Relaxed structures: SnSiO4

Biaxial strain was applied to SnSiO4 in the (010) plane. Positive strain is tensile. Indices refer to the conventional cell of the ordered crystal (P21). The atoms and the rest of the lattice relaxed, so that the only stress is the imposed one.

SnSiO4 (P21), -1% biaxial strain in the (010) plane, relaxed in PBEsol (VASP):
{"group": "P2_1", "cell": {"a": 5.277, "b": 4.247, "c": 7.729, "beta": 90.08}, "sites": [["O", "2a", 0.0392, 0.7567, 0.4023], ["O", "2a", 0.1231, 0.7503, 0.8623], ["O", "2a", 0.4333, 0.2632, 0.2929], ["O", "2a", 0.4659, 0.2977, 0.9275], ["Si", "2a", 0.422, 0.6712, 0.8867], ["Sn", "2a", 0.0742, 0.2609, 0.3493]]}

SnSiO4 (P21), -1.5% biaxial strain in the (010) plane, relaxed in PBEsol (VASP):
{"group": "P2_1", "cell": {"a": 5.25, "b": 4.253, "c": 7.69, "beta": 90.08}, "sites": [["O", "2a", 0.0407, 0.7572, 0.4018], ["O", "2a", 0.1187, 0.7495, 0.8644], ["O", "2a", 0.4382, 0.2632, 0.2945], ["O", "2a", 0.4651, 0.2976, 0.9273], ["Si", "2a", 0.4193, 0.6705, 0.887], ["Sn", "2a", 0.0768, 0.262, 0.3496]]}

SnSiO4 (P21), -1.5% biaxial strain in the (010) plane, other dimensions held, relaxed in PBEsol (VASP):
{"group": "P2_1", "cell": {"a": 5.25, "b": 4.237, "c": 7.69, "beta": 90.08}, "sites": [["O", "2a", 0.0408, 0.7575, 0.402], ["O", "2a", 0.1181, 0.7498, 0.8646], ["O", "2a", 0.439, 0.2634, 0.2948], ["O", "2a", 0.4649, 0.2966, 0.9271], ["Si", "2a", 0.4188, 0.6709, 0.8869], ["Sn", "2a", 0.0774, 0.2618, 0.3493]]}
